Relaxed structures: BaCuSi

One point defect at a time was put into BaCuSi: Si vacancy; Cu-on-Si antisite; Si-on-Cu antisite. The perfect cell has 24 atoms. Its lattice was held, and the atoms relaxed.

A neutral Si vacancy in BaCuSi (P213), 24-atom cell, relaxed in r2SCAN:
{"group": "R3", "cell": {"a": 9.357, "c": 22.919}, "sites": [["Ba", "3a", 0, 0, 0.4404], ["Ba", "3a", 0, 0, 0.9384], ["Ba", "9b", 0.0065, 0.2545, 0.6862], ["Ba", "9b", 0.0071, 0.2553, 0.1879], ["Cu", "3a", 0, 0, 0.3028], ["Cu", "3a", 0, 0, 0.7984], ["Cu", "9b", 0.0234, 0.6262, 0.2317], ["Cu", "9b", 0.0353, 0.7708, 0.0674], ["Si", "3a", 0, 0, 0.0812], ["Si", "9b", 0.1095, 0.7133, 0.9761], ["Si", "9b", 0.1103, 0.7145, 0.4704]]}

A neutral Si vacancy in BaCuSi (P213), 24-atom cell, relaxed in PBEsol:
{"group": "R3", "cell": {"a": 9.235, "c": 22.621}, "sites": [["Ba", "3a", 0, 0, 0.4413], ["Ba", "3a", 0, 0, 0.938], ["Ba", "9b", 0.0057, 0.2537, 0.1879], ["Ba", "9b", 0.0066, 0.2539, 0.6859], ["Cu", "3a", 0, 0, 0.3021], ["Cu", "3a", 0, 0, 0.7982], ["Cu", "9b", 0.0336, 0.6251, 0.2322], ["Cu", "9b", 0.0372, 0.7711, 0.0676], ["Si", "3a", 0, 0, 0.0812], ["Si", "9b", 0.1086, 0.7129, 0.9757], ["Si", "9b", 0.1103, 0.715, 0.4706]]}

A neutral Cu-on-Si antisite in BaCuSi (P213), 24-atom cell, relaxed in r2SCAN:
{"group": "R3", "cell": {"a": 9.357, "c": 22.919}, "sites": [["Ba", "3a", 0, 0, 0.4368], ["Ba", "3a", 0, 0, 0.9376], ["Ba", "9b", 0.0046, 0.2525, 0.687], ["Ba", "9b", 0.0055, 0.2534, 0.1878], ["Cu", "3a", 0, 0, 0.301], ["Cu", "3a", 0, 0, 0.5772], ["Cu", "3a", 0, 0, 0.8005], ["Cu", "9b", 0.0342, 0.7681, 0.067], ["Cu", "9b", 0.0356, 0.753, 0.5664], ["Si", "3a", 0, 0, 0.0799], ["Si", "9b", 0.1063, 0.7115, 0.9748], ["Si", "9b", 0.1073, 0.7133, 0.4726]]}

A neutral Cu-on-Si antisite in BaCuSi (P213), 24-atom cell, relaxed in PBEsol:
{"group": "R3", "cell": {"a": 9.235, "c": 22.621}, "sites": [["Ba", "3a", 0, 0, 0.437], ["Ba", "3a", 0, 0, 0.9375], ["Ba", "9b", 0.0046, 0.252, 0.6869], ["Ba", "9b", 0.0063, 0.254, 0.1879], ["Cu", "3a", 0, 0, 0.3002], ["Cu", "3a", 0, 0, 0.5777], ["Cu", "3a", 0, 0, 0.7997], ["Cu", "9b", 0.036, 0.7691, 0.0672], ["Cu", "9b", 0.0379, 0.7559, 0.5667], ["Si", "3a", 0, 0, 0.08], ["Si", "9b", 0.1068, 0.712, 0.9747], ["Si", "9b", 0.1073, 0.7128, 0.4725]]}

A neutral Si-on-Cu antisite in BaCuSi (P213), 24-atom cell, relaxed in r2SCAN:
{"group": "R3", "cell": {"a": 9.357, "c": 22.919}, "sites": [["Ba", "3a", 0, 0, 0.4379], ["Ba", "3a", 0, 0, 0.9385], ["Ba", "9b", 0.0011, 0.2505, 0.6874], ["Ba", "9b", 0.0872, 0.4186, 0.854], ["Cu", "3a", 0, 0, 0.3014], ["Cu", "9b", 0.0291, 0.765, 0.0659], ["Cu", "9b", 0.0297, 0.7657, 0.568], ["Si", "3a", 0, 0, 0.0808], ["Si", "3a", 0, 0, 0.5783], ["Si", "3a", 0, 0, 0.7947], ["Si", "9b", 0.106, 0.7105, 0.9742], ["Si", "9b", 0.1087, 0.7206, 0.4734]]}

A neutral Si-on-Cu antisite in BaCuSi (P213), 24-atom cell, relaxed in PBEsol:
{"group": "R3", "cell": {"a": 9.235, "c": 22.621}, "sites": [["Ba", "3a", 0, 0, 0.4381], ["Ba", "3a", 0, 0, 0.9382], ["Ba", "9b", 0.0003, 0.2503, 0.6874], ["Ba", "9b", 0.0871, 0.4186, 0.854], ["Cu", "3a", 0, 0, 0.3009], ["Cu", "9b", 0.0303, 0.7656, 0.0661], ["Cu", "9b", 0.0315, 0.7662, 0.5681], ["Si", "3a", 0, 0, 0.0806], ["Si", "3a", 0, 0, 0.5788], ["Si", "3a", 0, 0, 0.7938], ["Si", "9b", 0.1063, 0.711, 0.9742], ["Si", "9b", 0.107, 0.7204, 0.4735]]}
